Relaxed structures: Ba2CoWO6

The amount of N in Ba2CoWO6 was varied, by putting it in place of one O atom in cells of 20 and 10 atoms. In each cell the atoms and the lattice relaxed.

Ba2CoWO6 (Fm-3m), spin-polarized, relaxed in LDA+U (GPAW):
{"group": "Fm-3m", "cell": {"a": 7.964}, "sites": [["Ba", "8c", 0.25, 0.25, 0.25], ["Co", "4a", 0, 0, 0], ["O", "24e", 0, 0, 0.2596], ["W", "4b", 0, 0, 0.5]]}

N substituting for O in Ba2CoWO6 (Fm-3m), 8.33% N, spin-polarized, relaxed in PBEsol (VASP):
20
Lattice="-3.9294 0 4.0418 -3.9294 0 -4.0418 0 -8.0432 0" pbc="T T T"
O -3.91 -4.022 -2.093
Ba -5.907 -6.013 -1.967
Ba -5.907 -2.03 -1.967
O -3.927 0 -1.937
O -3.915 -6.109 0
O -7.847 -5.975 0
O -5.858 -4.022 0
Co -3.874 -4.022 0
N -1.994 -4.022 0
W -0.138 -4.022 0
O -7.847 -2.068 0
O -3.915 -1.934 0
O -5.847 0 0
W -3.907 0 0
O -1.991 0 0
Co -0.012 0 0
O -3.927 0 1.937
Ba -5.907 -6.013 1.967
Ba -5.907 -2.03 1.967
O -3.91 -4.022 2.093

N substituting for O in Ba2CoWO6 (Fm-3m), 16.7% N, spin-polarized, relaxed in PBEsol (VASP):
10
Lattice="0 4.0578 4.0578 3.8376 0 4.0578 3.8376 4.0578 0" pbc="T T T"
Ba 1.903 2.029 2.029
O 3.856 4.058 2.105
O 3.856 2.105 4.058
Co 0.045 4.058 4.058
N 1.872 4.058 4.058
W 3.749 4.058 4.058
O 5.807 4.058 4.058
O 3.856 6.011 4.058
O 3.856 4.058 6.011
Ba 5.74 6.087 6.087

N substituting for O in Ba2CoWO6 (Fm-3m), 16.7% N, spin-polarized, relaxed in LDA+U (GPAW) (doubtful):
10
Lattice="0 4.0402 4.0402 3.9146 0 4.0402 3.9146 4.0402 0" pbc="T T T"
Ba 1.91 2.02 2.02
O 3.96 4.04 2.134
O 3.96 2.134 4.04
N 1.935 4.04 4.04
W 3.741 4.04 4.04
O 5.995 4.04 4.04
Co 7.817 4.04 4.04
O 3.96 5.946 4.04
O 3.96 4.04 5.946
Ba 5.824 6.06 6.06
